Relaxed structures: PdAu

In strained PdAu, one Au atom in 16 was replaced by Ag, Cd or Pt. All runs used one cell of 32 atoms, in which the atoms and the lattice normal to the strained plane relaxed.

Ag substituting for Au in PdAu (R-3m), under +0.8% of biaxial strain in the (0001) plane ({111} on the underlying cubic axes), 1 in 16, relaxed in PBEsol (VASP):
{"group": "R-3m", "cell": {"a": 11.36, "c": 13.6}, "sites": [["Ag", "3a", 0, 0, 0], ["Au", "9e", 0, 0.5, 0], ["Au", "18f", 0, 0.2491, 0], ["Au", "18h", 0.0834, 0.1669, 0.6666], ["Pd", "3b", 0, 0, 0.5], ["Pd", "9d", 0, 0.5, 0.5], ["Pd", "18g", 0, 0.2502, 0.5], ["Pd", "18h", 0.0833, 0.1665, 0.1668]]}

Cd substituting for Au in PdAu (R-3m), under +0.8% of biaxial strain in the (0001) plane ({111} on the underlying cubic axes), 1 in 16, relaxed in PBEsol (VASP):
{"group": "R-3m", "cell": {"a": 11.36, "c": 13.594}, "sites": [["Au", "9e", 0, 0.5, 0], ["Au", "18f", 0, 0.2508, 0], ["Au", "18h", 0.0832, 0.1664, 0.6668], ["Cd", "3a", 0, 0, 0], ["Pd", "3b", 0, 0, 0.5], ["Pd", "9d", 0, 0.5, 0.5], ["Pd", "18g", 0, 0.2497, 0.5], ["Pd", "18h", 0.0836, 0.1673, 0.1665]]}

Pt substituting for Au in PdAu (R-3m), under +0.8% of biaxial strain in the (0001) plane ({111} on the underlying cubic axes), 1 in 16, relaxed in PBEsol (VASP):
{"group": "R-3m", "cell": {"a": 11.36, "c": 13.579}, "sites": [["Au", "9e", 0, 0.5, 0], ["Au", "18f", 0, 0.249, 0], ["Au", "18h", 0.0834, 0.1668, 0.6666], ["Pd", "3b", 0, 0, 0.5], ["Pd", "9d", 0, 0.5, 0.5], ["Pd", "18g", 0, 0.2502, 0.5], ["Pd", "18h", 0.0825, 0.165, 0.1657], ["Pt", "3a", 0, 0, 0]]}
